Relaxed structures: Al2PAs

In Al2PAs, one As atom in 12 (site 2 of 3) was replaced by Te or Bi. All runs used one cell of 48 atoms, in which the atoms and the lattice relaxed.

Al2PAs (Pm), relaxed in r2SCAN (our DFT code):
{"group": "Pm", "cell": {"a": 6.829, "b": 3.943, "c": 9.661, "beta": 90.06}, "sites": [["Al", "1a", 0.3395, 0, 0.6647], ["Al", "1a", 0.6657, 0, 0.3377], ["Al", "1a", 0, 0, 0.0004], ["Al", "1b", 0.1675, 0.5, 0.3411], ["Al", "1b", 0.5, 0.5, 0.9934], ["Al", "1b", 0.8271, 0.5, 0.6625], ["As", "1a", 0.0004, 0, 0.7474], ["As", "1a", 0.6649, 0, 0.0837], ["As", "1b", 0.1685, 0.5, 0.0869], ["P", "1a", 0.3346, 0, 0.4191], ["P", "1b", 0.4997, 0.5, 0.7467], ["P", "1b", 0.8321, 0.5, 0.4164]]}

Al2PAs (Pm), relaxed in r2SCAN+rVV10 (our DFT code):
{"group": "Pm", "cell": {"a": 6.815, "b": 3.935, "c": 9.642, "beta": 90.06}, "sites": [["Al", "1a", 0.3395, 0, 0.6647], ["Al", "1a", 0.6657, 0, 0.3376], ["Al", "1a", 0, 0, 0.0004], ["Al", "1b", 0.1675, 0.5, 0.3412], ["Al", "1b", 0.5, 0.5, 0.9933], ["Al", "1b", 0.8271, 0.5, 0.6625], ["As", "1a", 0.0004, 0, 0.7474], ["As", "1a", 0.6649, 0, 0.0837], ["As", "1b", 0.1685, 0.5, 0.087], ["P", "1a", 0.3346, 0, 0.4191], ["P", "1b", 0.4997, 0.5, 0.7467], ["P", "1b", 0.8321, 0.5, 0.4164]]}

Al2PAs (Pm), relaxed in LDA (CP2K):
{"group": "Pm", "cell": {"a": 6.769, "b": 3.909, "c": 9.581, "beta": 90.08}, "sites": [["Al", "1a", 0.3396, 0, 0.6647], ["Al", "1a", 0.6656, 0, 0.3377], ["Al", "1a", 0.9999, 0, 0.0005], ["Al", "1b", 0.1676, 0.5, 0.3414], ["Al", "1b", 0.5, 0.5, 0.993], ["Al", "1b", 0.827, 0.5, 0.6624], ["As", "1a", 0.0004, 0, 0.7475], ["As", "1a", 0.6647, 0, 0.0836], ["As", "1b", 0.1687, 0.5, 0.087], ["P", "1a", 0.3347, 0, 0.4193], ["P", "1b", 0.4998, 0.5, 0.7465], ["P", "1b", 0.832, 0.5, 0.4164]]}

Te substituting for As (site 2 of 3) in Al2PAs (Pm), 1 in 12, relaxed in r2SCAN (our DFT code):
48
Lattice="-6.8559 7.8975 0.0001 -6.8559 -7.8975 0.0001 -6.8561 0 9.6788" pbc="T T T"
Al -6.865 -3.96 0.016
Al -6.87 0 0.021
Al -6.865 3.96 0.016
Al -3.538 -2.147 0.143
Al -10.266 -1.966 0.07
Al -13.509 0 0.074
Al -10.266 1.966 0.07
Al -3.538 2.147 0.143
P -10.291 -5.915 2.489
As -6.848 -3.952 2.452
P -10.284 -1.974 2.452
As -13.709 0 2.484
As -6.857 0 2.458
P -10.284 1.974 2.452
As -6.848 3.952 2.452
P -10.291 5.915 2.489
Al -11.372 0 3.241
Al -4.539 0 3.249
Al -8.044 -5.911 3.275
Al -11.385 -3.934 3.258
Al -8.046 -1.982 3.251
Al -8.046 1.982 3.251
Al -11.385 3.934 3.258
Al -8.044 5.911 3.275
P -11.421 -3.948 5.629
P -14.86 -1.975 5.65
P -7.989 -1.997 5.629
P -11.443 0 5.614
P -4.554 0 5.62
P -14.86 1.975 5.65
P -7.989 1.997 5.629
P -11.421 3.948 5.629
Al -9.142 0 6.172
Al -12.554 -5.93 6.36
Al -9.154 -3.954 6.389
Al -12.571 -1.986 6.368
Al -15.998 0 6.398
Al -12.571 1.986 6.368
Al -9.154 3.954 6.389
Al -12.554 5.93 6.36
As -12.531 -5.899 8.825
As -12.595 -1.978 8.834
As -12.595 1.978 8.834
As -12.531 5.899 8.825
As -15.998 -3.932 8.854
As -16.005 0 8.859
Te -9.153 0 8.864
As -15.998 3.932 8.854

Te substituting for As (site 2 of 3) in Al2PAs (Pm), 1 in 12, relaxed in PBEsol (our DFT code):
48
Lattice="-6.8463 7.8871 -0.0014 -6.8463 -7.8871 -0.0014 -6.8443 0 9.6646" pbc="T T T"
Al -6.854 -3.954 0.015
Al -6.863 0 0.022
Al -6.854 3.954 0.015
Al -3.534 -2.144 0.145
Al -10.252 -1.965 0.071
Al -13.488 0 0.071
Al -10.252 1.965 0.071
Al -3.534 2.144 0.145
P -10.271 -1.972 2.449
P -10.271 1.972 2.449
P -10.276 -5.909 2.487
As -6.835 -3.945 2.45
As -13.69 0 2.483
As -6.848 0 2.459
As -6.835 3.945 2.45
P -10.276 5.909 2.487
Al -8.039 -1.979 3.249
Al -11.354 0 3.234
Al -4.53 0 3.243
Al -8.039 1.979 3.249
Al -8.033 -5.901 3.271
Al -11.365 -3.93 3.251
Al -11.365 3.93 3.251
Al -8.033 5.901 3.271
P -11.403 -3.944 5.618
P -14.838 -1.972 5.641
P -7.976 -1.996 5.623
P -11.427 0 5.604
P -4.544 0 5.611
P -14.838 1.972 5.641
P -7.976 1.996 5.623
P -11.403 3.944 5.618
Al -9.128 0 6.162
Al -12.535 -5.924 6.343
Al -12.535 5.924 6.343
Al -9.14 -3.95 6.376
Al -12.551 -1.984 6.351
Al -15.973 0 6.383
Al -12.551 1.984 6.351
Al -9.14 3.95 6.376
As -12.51 -5.888 8.805
As -15.972 -3.926 8.835
As -12.577 -1.973 8.814
As -15.983 0 8.842
As -12.577 1.973 8.814
As -15.972 3.926 8.835
As -12.51 5.888 8.805
Te -9.138 0 8.85

Te substituting for As (site 2 of 3) in Al2PAs (Pm), 1 in 12, relaxed in r2SCAN+rVV10 (our DFT code):
48
Lattice="-6.8419 7.881 0 -6.8419 -7.881 0 -6.8419 0 9.6585" pbc="T T T"
Al -6.851 -3.952 0.015
Al -6.857 0 0.021
Al -6.851 3.952 0.015
Al -3.531 -2.143 0.143
Al -10.244 -1.962 0.069
Al -13.481 0 0.073
Al -10.244 1.962 0.069
Al -3.531 2.143 0.143
As -6.833 -3.944 2.447
P -10.263 -1.97 2.447
P -10.263 1.97 2.447
As -6.833 3.944 2.447
P -10.27 -5.903 2.484
As -13.681 0 2.479
As -6.843 0 2.454
P -10.27 5.903 2.484
Al -8.03 -1.978 3.245
Al -11.35 0 3.234
Al -4.53 0 3.242
Al -8.03 1.978 3.245
Al -8.027 -5.898 3.268
Al -11.362 -3.926 3.252
Al -11.362 3.926 3.252
Al -8.027 5.898 3.268
P -11.397 -3.94 5.617
P -14.829 -1.971 5.638
P -7.972 -1.993 5.618
P -11.42 0 5.603
P -4.545 0 5.609
P -14.829 1.971 5.638
P -7.972 1.993 5.618
P -11.397 3.94 5.617
Al -9.123 0 6.16
Al -12.528 -5.918 6.346
Al -12.528 5.918 6.346
Al -9.135 -3.946 6.375
Al -12.545 -1.982 6.354
Al -15.965 0 6.384
Al -12.545 1.982 6.354
Al -9.135 3.946 6.375
As -12.505 -5.886 8.806
As -15.965 -3.924 8.834
As -12.57 -1.973 8.814
As -15.972 0 8.84
Te -9.134 0 8.845
As -12.57 1.973 8.814
As -15.965 3.924 8.834
As -12.505 5.886 8.806

Te substituting for As (site 2 of 3) in Al2PAs (Pm), 1 in 12, relaxed in LDA (CP2K):
48
Lattice="-6.7957 7.8273 -0.0016 -6.7957 -7.8273 -0.0016 -6.7934 0 9.5924" pbc="T T T"
Al -6.804 -3.923 0.015
Al -6.812 0 0.021
Al -6.804 3.923 0.015
Al -3.506 -2.126 0.141
Al -10.176 -1.949 0.069
Al -13.392 0 0.067
Al -10.176 1.949 0.069
Al -3.506 2.126 0.141
As -6.785 -3.914 2.43
P -10.194 -1.957 2.431
As -6.797 0 2.438
P -10.194 1.957 2.431
As -6.785 3.914 2.43
P -10.199 -5.864 2.467
As -13.589 0 2.46
P -10.199 5.864 2.467
Al -7.971 -5.856 3.245
Al -11.282 -3.9 3.228
Al -7.977 -1.963 3.225
Al -11.272 0 3.212
Al -4.498 0 3.219
Al -7.977 1.963 3.225
Al -11.282 3.9 3.228
Al -7.971 5.856 3.245
P -11.318 -3.914 5.576
P -14.728 -1.958 5.596
P -7.916 -1.981 5.58
P -11.343 0 5.563
P -4.511 0 5.569
P -14.728 1.958 5.596
P -7.916 1.981 5.58
P -11.318 3.914 5.576
Al -9.061 0 6.115
Al -12.442 -5.879 6.298
Al -9.072 -3.92 6.329
Al -12.459 -1.969 6.306
Al -15.854 0 6.336
Al -12.459 1.969 6.306
Al -9.072 3.92 6.329
Al -12.442 5.879 6.298
As -12.418 -5.843 8.742
As -12.418 5.843 8.742
As -15.854 -3.896 8.771
As -12.483 -1.958 8.751
As -15.864 0 8.777
Te -9.071 0 8.782
As -12.483 1.958 8.751
As -15.854 3.896 8.771

Bi substituting for As (site 2 of 3) in Al2PAs (Pm), 1 in 12, relaxed in r2SCAN (our DFT code):
48
Lattice="-6.8603 7.9232 -0.0038 -6.8603 -7.9232 -0.0038 -6.8549 0 9.7055" pbc="T T T"
Al -13.549 0 0.042
Al -6.863 0 0
Al -3.532 -2.123 0.134
Al -10.257 -1.975 0.056
Al -10.257 1.975 0.056
Al -3.532 2.123 0.134
As -6.849 -3.981 2.435
As -6.858 0 2.447
As -6.849 3.981 2.435
P -10.311 -5.915 2.504
P -10.285 -1.977 2.45
As -13.705 0 2.475
P -10.285 1.977 2.45
P -10.311 5.915 2.504
Al -8.032 -2.001 3.243
Al -11.389 0 3.25
Al -8.032 2.001 3.243
Al -8.048 -5.939 3.275
Al -11.396 -3.937 3.276
Al -4.539 0 3.256
Al -11.396 3.937 3.276
Al -8.048 5.939 3.275
P -11.428 -3.95 5.649
P -7.991 -2.005 5.616
P -11.442 0 5.612
P -4.558 0 5.635
P -7.991 2.005 5.616
P -11.428 3.95 5.649
P -14.872 -1.981 5.658
P -14.872 1.981 5.658
Al -9.141 0 6.25
Al -12.562 -5.945 6.384
Al -9.154 -3.959 6.42
Al -12.573 -1.979 6.399
Al -16.008 0 6.421
Al -12.573 1.979 6.399
Al -9.154 3.959 6.42
Al -12.562 5.945 6.384
As -12.508 -5.924 8.85
As -12.508 5.924 8.85
As -16.015 -3.944 8.881
As -12.614 -2.004 8.865
As -16.005 0 8.883
Bi -9.159 0 8.894
As -12.614 2.004 8.865
As -16.015 3.944 8.881
Al -13.732 -3.995 9.694
Al -13.732 3.995 9.694

Bi substituting for As (site 2 of 3) in Al2PAs (Pm), 1 in 12, relaxed in PBEsol (our DFT code):
48
Lattice="-6.8508 7.9138 -0.0058 -6.8508 -7.9138 -0.0058 -6.8427 0 9.6928" pbc="T T T"
Al -13.526 0 0.038
Al -6.855 0 0
Al -3.533 -2.122 0.14
Al -10.24 -1.974 0.058
Al -10.24 1.974 0.058
Al -3.533 2.122 0.14
As -6.836 -3.976 2.43
P -10.27 -1.975 2.447
As -6.848 0 2.446
P -10.27 1.975 2.447
As -6.836 3.976 2.43
P -10.297 -5.908 2.503
As -13.686 0 2.47
P -10.297 5.908 2.503
Al -8.022 -2 3.238
Al -11.371 0 3.244
Al -8.022 2 3.238
Al -8.037 -5.931 3.271
Al -11.378 -3.931 3.271
Al -4.529 0 3.25
Al -11.378 3.931 3.271
Al -8.037 5.931 3.271
P -11.411 -3.945 5.641
P -14.85 -1.979 5.649
P -7.978 -2.004 5.608
P -11.424 0 5.603
P -4.549 0 5.625
P -14.85 1.979 5.649
P -7.978 2.004 5.608
P -11.411 3.945 5.641
Al -9.126 0 6.236
Al -12.542 -5.939 6.367
Al -9.14 -3.954 6.408
Al -12.553 -1.976 6.385
Al -15.984 0 6.407
Al -12.553 1.976 6.385
Al -9.14 3.954 6.408
Al -12.542 5.939 6.367
As -12.482 -5.916 8.83
As -12.597 -2.002 8.848
As -12.597 2.002 8.848
As -12.482 5.916 8.83
As -15.991 -3.942 8.865
As -15.982 0 8.867
Bi -9.146 0 8.882
As -15.991 3.942 8.865
Al -13.711 -3.994 9.678
Al -13.711 3.994 9.678

Bi substituting for As (site 2 of 3) in Al2PAs (Pm), 1 in 12, relaxed in r2SCAN+rVV10 (our DFT code):
48
Lattice="-6.8455 7.9065 -0.004 -6.8455 -7.9065 -0.004 -6.8398 0 9.6849" pbc="T T T"
Al -13.519 0 0.042
Al -6.848 0 0
Al -3.526 -2.118 0.135
Al -10.234 -1.971 0.056
Al -10.234 1.971 0.056
Al -3.526 2.118 0.135
As -6.833 -3.973 2.429
P -10.263 -1.973 2.445
As -6.843 0 2.442
P -10.263 1.973 2.445
As -6.833 3.973 2.429
P -10.289 -5.903 2.499
As -13.676 0 2.469
P -10.289 5.903 2.499
Al -8.014 -1.997 3.235
Al -11.365 0 3.242
Al -4.529 0 3.249
Al -8.014 1.997 3.235
Al -8.03 -5.927 3.268
Al -11.372 -3.928 3.269
Al -11.372 3.928 3.269
Al -8.03 5.927 3.268
P -11.403 -3.942 5.638
P -14.84 -1.977 5.646
P -7.973 -2.001 5.604
P -11.417 0 5.6
P -4.548 0 5.623
P -14.84 1.977 5.646
P -7.973 2.001 5.604
P -11.403 3.942 5.638
Al -9.121 0 6.236
Al -12.535 -5.933 6.37
Al -9.134 -3.95 6.407
Al -12.546 -1.975 6.386
Al -15.974 0 6.407
Al -12.546 1.975 6.386
Al -9.134 3.95 6.407
Al -12.535 5.933 6.37
As -12.479 -5.911 8.83
As -12.587 -2 8.845
As -12.587 2 8.845
As -12.479 5.911 8.83
As -15.98 -3.937 8.862
As -15.97 0 8.864
Bi -9.14 0 8.875
As -15.98 3.937 8.862
Al -13.703 -3.987 9.672
Al -13.703 3.987 9.672

Bi substituting for As (site 2 of 3) in Al2PAs (Pm), 1 in 12, relaxed in LDA (CP2K):
48
Lattice="-6.7988 7.8531 -0.0056 -6.7988 -7.8531 -0.0056 -6.7909 0 9.6203" pbc="T T T"
Al -13.432 0 0.034
Al -6.803 0 -0.001
Al -3.499 -2.098 0.133
Al -10.164 -1.959 0.057
Al -10.164 1.959 0.057
Al -3.499 2.098 0.133
As -6.785 -3.945 2.411
P -10.192 -1.96 2.429
As -13.582 0 2.447
As -6.797 0 2.426
P -10.192 1.96 2.429
As -6.785 3.945 2.411
P -10.217 -5.864 2.48
P -10.217 5.864 2.48
Al -7.975 -5.886 3.245
Al -11.293 -3.903 3.244
Al -7.96 -1.983 3.215
Al -11.287 0 3.219
Al -4.496 0 3.225
Al -7.96 1.983 3.215
Al -11.293 3.903 3.244
Al -7.975 5.886 3.245
P -11.324 -3.916 5.596
P -14.737 -1.964 5.605
P -7.919 -1.987 5.567
P -11.337 0 5.56
P -4.515 0 5.582
P -14.737 1.964 5.605
P -7.919 1.987 5.567
P -11.324 3.916 5.596
Al -9.059 0 6.201
Al -12.447 -5.894 6.323
Al -12.458 -1.962 6.339
Al -12.458 1.962 6.339
Al -12.447 5.894 6.323
Al -9.071 -3.924 6.363
Al -15.863 0 6.361
Al -9.071 3.924 6.363
As -12.391 -5.872 8.769
As -15.87 -3.912 8.802
As -12.498 -1.986 8.784
As -15.861 0 8.804
Bi -9.075 0 8.817
As -12.498 1.986 8.784
As -15.87 3.912 8.802
As -12.391 5.872 8.769
Al -13.607 -3.96 9.605
Al -13.607 3.96 9.605
